Trigonal Mg6CdS7 from first principles

This crystal was modelled from Mg6ZnO7 (R-3m; itself made from MgO by substitution) by replacing O by S, then replacing Zn by Cd.

How was it computed?
We optimised the atoms and lattice with plane-wave PBE in VASP, keeping the symmetry. For comparison we relaxed it with the machine-learned potential MACE-MPA-0.

Computing times, on virtual CPUs of a shared server
Method | k-points | One run
PBE (VASP) | 9×9×9 | 2.4 min on 8 CPUs
MACE-MPA-0 | n/a | under 1 s on 1 CPU
One run is the wall time to compute the 14-atom cell from scratch, at fixed geometry with those k-points, plus any analysis of its bands, orbitals and charges, which differs between methods.

The formation energy's elemental references include the S8 molecule.

What does the calculation predict?
Property | PBE | MACE-MPA-0
Band gap (eV) | 1.92 | n/a
Formation energy (eV/atom) | −1.292 | −1.291
Volume per atom (Å³) | 18.26 | 18.21
Bulk modulus (GPa) | n/a | 72
Harmonic-mean electron mass (m_e) | 0.427 | n/a
Harmonic-mean hole mass (m_e) | 1.10 | n/a

In PBE the gap is indirect; the valence edge is mainly S p; the conduction edge is mainly Cd s and Mg s. Local-orbital PBE in the program CP2K disagrees on the harmonic-mean hole mass, giving 0.75 m_e.

What is known of its stability?
At 0 K, MACE-MPA-0 finds no imaginary vibration in a supercell of 56 atoms.

Where are the atoms?
data_Mg6CdS7
_symmetry_space_group_name_H-M 'R-3m'
_symmetry_Int_Tables_number 166
_cell_length_a 3.722
_cell_length_b 3.722
_cell_length_c 63.926
_cell_angle_alpha 90
_cell_angle_beta 90
_cell_angle_gamma 120
loop_
_atom_site_label
_atom_site_fract_x
_atom_site_fract_y
_atom_site_fract_z
S1 0 0 0.2136
S2 0 0 0.5
S3 0 0 0.0727
S4 0 0 0.3594
Mg1 0 0 0.4295
Mg2 0 0 0.1432
Mg3 0 0 0.2841
Cd1 0 0 0

Mg has 6 S at 2.61 to 2.62 Å; Cd has 6 S at 2.72 Å.